Ca3PbF8 (Cmmm)

The starting structure is that of CaF2 (Fm-3m), with 1/4 of the Ca replaced by Pb in one ordered arrangement.

We optimised the atoms and lattice with plane-wave PBE in GPAW, keeping the symmetry. We then ran the hybrid HSE06@PBE (GPAW) and GLLB-SC (GPAW) on the result. For comparison we relaxed it with the machine-learned potential PET-MAD-S 1.6.

Computing times, on virtual CPUs of a shared server
Method | k-points | One run
PBE (GPAW) | 4×4×6 | 4.9 min on 2 CPUs
GLLB-SC (GPAW) | 4×4×6 | 6.8 min on 2 CPUs
HSE06@PBE (GPAW) | 2×2×4 | 3.1 min on 2 CPUs
PET-MAD-S 1.6 | n/a | under 1 s on 1 CPU
One run is the wall time to compute the 12-atom cell from scratch, at fixed geometry with those k-points, plus any analysis of its bands, orbitals and charges, which differs between methods.

Spin-orbit coupling is left out of the properties listed below, though the crystal holds Pb.

{"space_group": "Cmmm (No. 65)", "abc_angstrom": [7.972, 11.329, 3.975], "angles": [90, 90, 90], "sites": [["F", "4i", 0, 0.3624, 0], ["F", "4i", 0, 0.1223, 0], ["F", "8q", 0.2391, 0.1292, 0.5], ["Ca", "4e", 0.25, 0.25, 0], ["Ca", "2d", 0, 0, 0.5], ["Pb", "2c", 0, 0.5, 0.5]]}

Ca has 8 F at 2.37 to 2.46 Å; Pb has 8 F at 2.53 to 2.54 Å.

Property | Method and value
Band gap (eV) | PBE gives 5.07, HSE06@PBE gives 6.45, GLLB-SC gives 8.16
Formation energy (eV/atom) | PBE gives −3.502, PET-MAD-S 1.6 gives −3.831
Volume per atom (Å³) | PBE gives 14.96, PET-MAD-S 1.6 gives 14.47
Bulk modulus (GPa) | PET-MAD-S 1.6 gives 81
Harmonic-mean electron mass (m_e) | PBE gives 1.251, GLLB-SC gives 1.272

In PBE the gap is direct; the valence edge is mainly F p and Pb s; the conduction edge is mainly Pb p and F p.

At 0 K, PET-MAD-S 1.6 finds no imaginary vibration in a supercell of 24 atoms.